Relaxed structures: Cu3GeO4

Hydrostatic pressure was applied to Cu3GeO4. The atoms and the lattice relaxed at each pressure.

Cu3GeO4 (Cm), at 3 GPa, relaxed in rev-vdW-DF2 (VASP):
{"group": "Cm", "cell": {"a": 5.082, "b": 3.939, "c": 8.789, "beta": 104.87}, "sites": [["Cu", "2a", 0.0751, 0, 0.4687], ["Cu", "2a", 0.3377, 0.5, 0.005], ["Cu", "2a", 0.4314, 0, 0.2467], ["Ge", "2a", 0.1362, 0.5, 0.7289], ["O", "2a", 0.0909, 0.5, 0.5026], ["O", "2a", 0.2413, 0, 0.6945], ["O", "2a", 0.2884, 0, 0.0221], ["O", "2a", 0.3989, 0.5, 0.2485]]}

Cu3GeO4 (Cm), at 6 GPa, relaxed in rev-vdW-DF2 (VASP):
{"group": "Cm", "cell": {"a": 4.704, "b": 4.004, "c": 8.831, "beta": 103.33}, "sites": [["Cu", "2a", 0.0546, 0, 0.4706], ["Cu", "2a", 0.3328, 0.5, 0.0037], ["Cu", "2a", 0.433, 0, 0.2462], ["Ge", "2a", 0.1285, 0.5, 0.7302], ["O", "2a", 0.0865, 0.5, 0.5049], ["O", "2a", 0.2085, 0, 0.6961], ["O", "2a", 0.3252, 0, 0.0185], ["O", "2a", 0.431, 0.5, 0.2467]]}

Cu3GeO4 (Cm), at 12 GPa, relaxed in rev-vdW-DF2 (VASP) (doubtful):
{"group": "Cm", "cell": {"a": 4.245, "b": 4.116, "c": 8.951, "beta": 102.46}, "sites": [["Cu", "2a", 0.0607, 0.5, 0.7568], ["Cu", "2a", 0.1675, 0, 0.9966], ["Cu", "2a", 0.4476, 0.5, 0.5281], ["Ge", "2a", 0.3541, 0, 0.2668], ["O", "2a", 0.0587, 0, 0.7546], ["O", "2a", 0.1657, 0.5, 0.9898], ["O", "2a", 0.3211, 0.5, 0.2991], ["O", "2a", 0.4248, 0, 0.4913]]}
